Relaxed structures: Hf7TiC8

In Hf7TiC8, one C atom in 16 (site 1 of 4) was replaced by B or P. All runs used one cell of 32 atoms, in which the atoms and the lattice relaxed.

Hf7TiC8 (P4/mmm), relaxed in r2SCAN:
{"group": "P4/mmm", "cell": {"a": 4.611, "c": 9.206}, "sites": [["C", "2e", 0, 0.5, 0.5], ["C", "2f", 0, 0.5, 0], ["C", "2g", 0, 0, 0.2486], ["C", "2h", 0.5, 0.5, 0.2447], ["Hf", "1a", 0, 0, 0], ["Hf", "1b", 0, 0, 0.5], ["Hf", "1d", 0.5, 0.5, 0.5], ["Hf", "4i", 0, 0.5, 0.2471], ["Ti", "1c", 0.5, 0.5, 0]]}

Hf7TiC8 (P4/mmm), relaxed in PBEsol:
{"group": "P4/mmm", "cell": {"a": 4.577, "c": 9.139}, "sites": [["C", "2e", 0, 0.5, 0.5], ["C", "2f", 0, 0.5, 0], ["C", "2g", 0, 0, 0.2487], ["C", "2h", 0.5, 0.5, 0.2445], ["Hf", "1a", 0, 0, 0], ["Hf", "1b", 0, 0, 0.5], ["Hf", "1d", 0.5, 0.5, 0.5], ["Hf", "4i", 0, 0.5, 0.2473], ["Ti", "1c", 0.5, 0.5, 0]]}

Hf7TiC8 (P4/mmm), relaxed in HISS:
{"group": "P4/mmm", "cell": {"a": 4.601, "c": 9.183}, "sites": [["C", "2e", 0, 0.5, 0.5], ["C", "2f", 0, 0.5, 0], ["C", "2g", 0, 0, 0.2486], ["C", "2h", 0.5, 0.5, 0.2433], ["Hf", "1a", 0, 0, 0], ["Hf", "1b", 0, 0, 0.5], ["Hf", "1d", 0.5, 0.5, 0.5], ["Hf", "4i", 0, 0.5, 0.2469], ["Ti", "1c", 0.5, 0.5, 0]]}

Hf7TiC8 (P4/mmm), relaxed in HSE06:
{"group": "P4/mmm", "cell": {"a": 4.61, "c": 9.201}, "sites": [["C", "2e", 0, 0.5, 0.5], ["C", "2f", 0, 0.5, 0], ["C", "2g", 0, 0, 0.2486], ["C", "2h", 0.5, 0.5, 0.2436], ["Hf", "1a", 0, 0, 0], ["Hf", "1b", 0, 0, 0.5], ["Hf", "1d", 0.5, 0.5, 0.5], ["Hf", "4i", 0, 0.5, 0.2469], ["Ti", "1c", 0.5, 0.5, 0]]}

B substituting for C (site 1 of 4) in Hf7TiC8 (P4/mmm), 1 in 16, relaxed in r2SCAN:
{"group": "Fmmm", "cell": {"a": 9.239, "b": 9.243, "c": 18.457}, "sites": [["B", "4b", 0, 0, 0.5], ["C", "4a", 0, 0, 0], ["C", "8e", 0.25, 0.25, 0], ["C", "8f", 0.25, 0.25, 0.25], ["C", "8i", 0, 0, 0.2502], ["C", "16m", 0, 0.2493, 0.1263], ["C", "16n", 0.2494, 0, 0.1283], ["Hf", "8c", 0, 0.25, 0.25], ["Hf", "8g", 0.2471, 0, 0], ["Hf", "8h", 0, 0.2471, 0], ["Hf", "8i", 0, 0, 0.1273], ["Hf", "8i", 0, 0, 0.3717], ["Hf", "16j", 0.25, 0.25, 0.1265], ["Ti", "8d", 0.25, 0, 0.25]]}

B substituting for C (site 1 of 4) in Hf7TiC8 (P4/mmm), 1 in 16, relaxed in PBEsol:
{"group": "Fmmm", "cell": {"a": 9.172, "b": 9.175, "c": 18.315}, "sites": [["B", "4b", 0, 0, 0.5], ["C", "4a", 0, 0, 0], ["C", "8e", 0.25, 0.25, 0], ["C", "8f", 0.25, 0.25, 0.25], ["C", "8i", 0, 0, 0.2502], ["C", "16m", 0, 0.2494, 0.1261], ["C", "16n", 0.2495, 0, 0.1283], ["Hf", "8c", 0, 0.25, 0.25], ["Hf", "8g", 0.2468, 0, 0], ["Hf", "8h", 0, 0.2468, 0], ["Hf", "8i", 0, 0, 0.1271], ["Hf", "8i", 0, 0, 0.3716], ["Hf", "16j", 0.25, 0.25, 0.1264], ["Ti", "8d", 0.25, 0, 0.25]]}

B substituting for C (site 1 of 4) in Hf7TiC8 (P4/mmm), 1 in 16, relaxed in HISS:
{"group": "Fmmm", "cell": {"a": 9.22, "b": 9.223, "c": 18.413}, "sites": [["B", "4b", 0, 0, 0.5], ["C", "4a", 0, 0, 0], ["C", "8e", 0.25, 0.25, 0], ["C", "8f", 0.25, 0.25, 0.25], ["C", "8i", 0, 0, 0.2502], ["C", "16m", 0, 0.2492, 0.1263], ["C", "16n", 0.2493, 0, 0.1291], ["Hf", "8c", 0, 0.25, 0.25], ["Hf", "8g", 0.247, 0, 0], ["Hf", "8h", 0, 0.247, 0], ["Hf", "8i", 0, 0, 0.1274], ["Hf", "8i", 0, 0, 0.3715], ["Hf", "16j", 0.25, 0.25, 0.1266], ["Ti", "8d", 0.25, 0, 0.25]]}

B substituting for C (site 1 of 4) in Hf7TiC8 (P4/mmm), 1 in 16, relaxed in HSE06:
{"group": "Fmmm", "cell": {"a": 9.237, "b": 9.239, "c": 18.448}, "sites": [["B", "4b", 0, 0, 0.5], ["C", "4a", 0, 0, 0], ["C", "8e", 0.25, 0.25, 0], ["C", "8f", 0.25, 0.25, 0.25], ["C", "8i", 0, 0, 0.2502], ["C", "16m", 0, 0.2493, 0.1263], ["C", "16n", 0.2494, 0, 0.1289], ["Hf", "8c", 0, 0.25, 0.25], ["Hf", "8g", 0.247, 0, 0], ["Hf", "8h", 0, 0.247, 0], ["Hf", "8i", 0, 0, 0.1274], ["Hf", "8i", 0, 0, 0.3715], ["Hf", "16j", 0.25, 0.25, 0.1266], ["Ti", "8d", 0.25, 0, 0.25]]}

P substituting for C (site 1 of 4) in Hf7TiC8 (P4/mmm), 1 in 16, relaxed in r2SCAN:
{"group": "Fmmm", "cell": {"a": 9.306, "b": 9.312, "c": 18.578}, "sites": [["C", "4a", 0, 0, 0], ["C", "8e", 0.25, 0.25, 0], ["C", "8f", 0.25, 0.25, 0.25], ["C", "8i", 0, 0, 0.2489], ["C", "16m", 0, 0.2491, 0.1266], ["C", "16n", 0.2492, 0, 0.1287], ["Hf", "8c", 0, 0.25, 0.25], ["Hf", "8g", 0.2392, 0, 0], ["Hf", "8h", 0, 0.2391, 0], ["Hf", "8i", 0, 0, 0.1284], ["Hf", "8i", 0, 0, 0.3668], ["Hf", "16j", 0.25, 0.25, 0.1272], ["P", "4b", 0, 0, 0.5], ["Ti", "8d", 0.25, 0, 0.25]]}

P substituting for C (site 1 of 4) in Hf7TiC8 (P4/mmm), 1 in 16, relaxed in PBEsol:
{"group": "Fmmm", "cell": {"a": 9.238, "b": 9.244, "c": 18.437}, "sites": [["C", "4a", 0, 0, 0], ["C", "8e", 0.25, 0.25, 0], ["C", "8f", 0.25, 0.25, 0.25], ["C", "8i", 0, 0, 0.2488], ["C", "16m", 0, 0.2492, 0.1264], ["C", "16n", 0.2493, 0, 0.1286], ["Hf", "8c", 0, 0.25, 0.25], ["Hf", "8g", 0.2393, 0, 0], ["Hf", "8h", 0, 0.2392, 0], ["Hf", "8i", 0, 0, 0.128], ["Hf", "8i", 0, 0, 0.367], ["Hf", "16j", 0.25, 0.25, 0.127], ["P", "4b", 0, 0, 0.5], ["Ti", "8d", 0.25, 0, 0.25]]}

P substituting for C (site 1 of 4) in Hf7TiC8 (P4/mmm), 1 in 16, relaxed in HISS:
{"group": "Fmmm", "cell": {"a": 9.285, "b": 9.291, "c": 18.529}, "sites": [["C", "4a", 0, 0, 0], ["C", "8e", 0.25, 0.25, 0], ["C", "8f", 0.25, 0.25, 0.25], ["C", "8i", 0, 0, 0.2489], ["C", "16m", 0, 0.2492, 0.1265], ["C", "16n", 0.2493, 0, 0.1293], ["Hf", "8c", 0, 0.25, 0.25], ["Hf", "8g", 0.2391, 0, 0], ["Hf", "8h", 0, 0.239, 0], ["Hf", "8i", 0, 0, 0.1285], ["Hf", "8i", 0, 0, 0.3666], ["Hf", "16j", 0.25, 0.25, 0.1273], ["P", "4b", 0, 0, 0.5], ["Ti", "8d", 0.25, 0, 0.25]]}

P substituting for C (site 1 of 4) in Hf7TiC8 (P4/mmm), 1 in 16, relaxed in HSE06:
{"group": "Fmmm", "cell": {"a": 9.302, "b": 9.308, "c": 18.568}, "sites": [["C", "4a", 0, 0, 0], ["C", "8e", 0.25, 0.25, 0], ["C", "8f", 0.25, 0.25, 0.25], ["C", "8i", 0, 0, 0.2489], ["C", "16m", 0, 0.2492, 0.1265], ["C", "16n", 0.2493, 0, 0.1291], ["Hf", "8c", 0, 0.25, 0.25], ["Hf", "8g", 0.2391, 0, 0], ["Hf", "8h", 0, 0.2391, 0], ["Hf", "8i", 0, 0, 0.1284], ["Hf", "8i", 0, 0, 0.3667], ["Hf", "16j", 0.25, 0.25, 0.1272], ["P", "4b", 0, 0, 0.5], ["Ti", "8d", 0.25, 0, 0.25]]}
